Relaxed structures: CoGa

A uniaxial stress strained CoGa along [110]. Positive strain is tensile. The atoms and the rest of the lattice relaxed, so that the only stress is the imposed one.

CoGa (Pm-3m), relaxed in RPBE (GPAW):
{"group": "Pm-3m", "cell": {"a": 2.914}, "sites": [["Co", "1b", 0.5, 0.5, 0.5], ["Ga", "1a", 0, 0, 0]]}

CoGa (Pm-3m), -1.2% uniaxial strain along [110], relaxed in PBE (VASP):
{"group": "Cmmm", "cell": {"a": 4.026, "b": 4.054, "c": 2.924}, "sites": [["Co", "2c", 0, 0.5, 0.5], ["Ga", "2a", 0, 0, 0]]}

CoGa (Pm-3m), -1.2% uniaxial strain along [110], relaxed in AM05 (SIESTA):
{"group": "Cmmm", "cell": {"a": 3.975, "b": 3.998, "c": 2.888}, "sites": [["Co", "2c", 0, 0.5, 0.5], ["Ga", "2a", 0, 0, 0]]}

CoGa (Pm-3m), -2.4% uniaxial strain along [110], relaxed in PBE (VASP):
{"group": "Cmmm", "cell": {"a": 3.977, "b": 4.033, "c": 2.969}, "sites": [["Co", "2c", 0, 0.5, 0.5], ["Ga", "2a", 0, 0, 0]]}

CoGa (Pm-3m), -2.4% uniaxial strain along [110], relaxed in AM05 (SIESTA):
{"group": "Cmmm", "cell": {"a": 3.927, "b": 3.979, "c": 2.929}, "sites": [["Co", "2c", 0, 0.5, 0.5], ["Ga", "2a", 0, 0, 0]]}

CoGa (Pm-3m), -3.6% uniaxial strain along [110], relaxed in PBE (VASP):
{"group": "Cmmm", "cell": {"a": 3.928, "b": 4.018, "c": 3.01}, "sites": [["Co", "2c", 0, 0.5, 0.5], ["Ga", "2a", 0, 0, 0]]}

CoGa (Pm-3m), -3.6% uniaxial strain along [110], relaxed in RPBE (GPAW):
{"group": "Cmmm", "cell": {"a": 3.972, "b": 4.073, "c": 3.034}, "sites": [["Co", "2c", 0, 0.5, 0.5], ["Ga", "2a", 0, 0, 0]]}

CoGa (Pm-3m), -3.6% uniaxial strain along [110], relaxed in r2SCAN (VASP):
{"group": "Cmmm", "cell": {"a": 3.877, "b": 3.987, "c": 2.948}, "sites": [["Co", "2c", 0, 0.5, 0.5], ["Ga", "2a", 0, 0, 0]]}

CoGa (Pm-3m), -3.6% uniaxial strain along [110], relaxed in AM05 (SIESTA):
{"group": "Cmmm", "cell": {"a": 3.879, "b": 3.96, "c": 2.974}, "sites": [["Co", "2c", 0, 0.5, 0.5], ["Ga", "2a", 0, 0, 0]]}

CoGa (Pm-3m), -3.6% uniaxial strain along [110], other dimensions held, relaxed in PBE (VASP):
{"group": "Cmmm", "cell": {"a": 3.928, "b": 4.075, "c": 2.882}, "sites": [["Co", "2c", 0, 0.5, 0.5], ["Ga", "2a", 0, 0, 0]]}

CoGa (Pm-3m), -3.6% uniaxial strain along [110], other dimensions held, relaxed in AM05 (SIESTA):
{"group": "Cmmm", "cell": {"a": 3.879, "b": 4.024, "c": 2.845}, "sites": [["Co", "2c", 0, 0.5, 0.5], ["Ga", "2a", 0, 0, 0]]}
